Relaxed structures: Ge5Si2C

One point defect at a time was put into Ge5Si2C: C vacancy; Ge vacancy (site 3 of 3); Ge interstitial. The perfect cell has 32 atoms. Its lattice was held, and the atoms relaxed.

Ge5Si2C (Cmm2), relaxed in PBEsol:
{"group": "Cmm2", "cell": {"a": 7.485, "b": 7.551, "c": 5.314}, "sites": [["C", "2a", 0, 0, 0.5077], ["Ge", "2b", 0, 0.5, 0.5144], ["Ge", "4c", 0.25, 0.25, 0.9901], ["Ge", "4e", 0, 0.2279, 0.2766], ["Si", "4d", 0.2185, 0, 0.7223]]}

A neutral Ge vacancy (site 3 of 3) in Ge5Si2C (Cmm2), 32-atom cell, relaxed in r2SCAN:
{"group": "Fmm2", "cell": {"a": 14.989, "b": 15.123, "c": 10.646}, "sites": [["C", "8c", 0, 0.2498, 0.9899], ["C", "8d", 0.25, 0, 0.0011], ["Ge", "4a", 0, 0, 0.9947], ["Ge", "8b", 0.25, 0.25, 0.4948], ["Ge", "8c", 0, 0.1181, 0.5764], ["Ge", "8c", 0, 0.1373, 0.1131], ["Ge", "16e", 0.1195, 0.1213, 0.7476], ["Ge", "16e", 0.1219, 0.1212, 0.2627], ["Ge", "16e", 0.2488, 0.1125, 0.1174], ["Si", "8d", 0.1305, 0, 0.4172], ["Si", "8d", 0.1408, 0, 0.8886], ["Si", "16e", 0.1084, 0.2478, 0.8848]]}

A neutral Ge vacancy (site 3 of 3) in Ge5Si2C (Cmm2), 32-atom cell, relaxed in PBEsol:
{"group": "Fmm2", "cell": {"a": 14.971, "b": 15.102, "c": 10.627}, "sites": [["C", "8c", 0, 0.2488, 0.4903], ["C", "8d", 0.2485, 0, 0.5024], ["Ge", "4a", 0, 0, 0.9925], ["Ge", "8b", 0.25, 0.25, 0.4938], ["Ge", "8c", 0, 0.1146, 0.5703], ["Ge", "8c", 0, 0.1388, 0.111], ["Ge", "16e", 0.1177, 0.1209, 0.7483], ["Ge", "16e", 0.1214, 0.1198, 0.2634], ["Ge", "16e", 0.2494, 0.1121, 0.1175], ["Si", "8d", 0.1274, 0, 0.4219], ["Si", "8d", 0.1434, 0, 0.8899], ["Si", "16e", 0.1074, 0.2482, 0.8846]]}

A neutral Ge interstitial in Ge5Si2C (Cmm2), 32-atom cell, relaxed in r2SCAN:
{"group": "Fmm2", "cell": {"a": 14.989, "b": 15.123, "c": 10.646}, "sites": [["C", "8c", 0, 0.2417, 0.4835], ["C", "8d", 0.2415, 0, 0.0015], ["Ge", "4a", 0, 0, 0.0019], ["Ge", "4a", 0, 0, 0.2532], ["Ge", "4a", 0, 0, 0.4942], ["Ge", "8b", 0.25, 0.25, 0.4934], ["Ge", "8c", 0, 0.1354, 0.6096], ["Ge", "8c", 0, 0.1511, 0.1012], ["Ge", "16e", 0.1245, 0.1216, 0.2581], ["Ge", "16e", 0.1251, 0.1253, 0.7538], ["Ge", "16e", 0.2472, 0.1138, 0.1135], ["Si", "8d", 0.1365, 0, 0.8904], ["Si", "8d", 0.153, 0, 0.4019], ["Si", "16e", 0.1099, 0.2475, 0.3849]]}

A neutral Ge interstitial in Ge5Si2C (Cmm2), 32-atom cell, relaxed in PBEsol:
{"group": "Fmm2", "cell": {"a": 14.971, "b": 15.102, "c": 10.627}, "sites": [["C", "8c", 0, 0.2409, 0.4841], ["C", "8d", 0.2411, 0, 0.003], ["Ge", "4a", 0, 0, 0.0017], ["Ge", "4a", 0, 0, 0.2514], ["Ge", "4a", 0, 0, 0.4928], ["Ge", "8b", 0.25, 0.25, 0.4919], ["Ge", "8c", 0, 0.1354, 0.6095], ["Ge", "8c", 0, 0.1516, 0.1001], ["Ge", "16e", 0.1242, 0.1213, 0.2581], ["Ge", "16e", 0.1253, 0.1252, 0.7543], ["Ge", "16e", 0.2472, 0.1137, 0.1129], ["Si", "8d", 0.1373, 0, 0.8913], ["Si", "8d", 0.1536, 0, 0.4029], ["Si", "16e", 0.109, 0.2474, 0.3851]]}
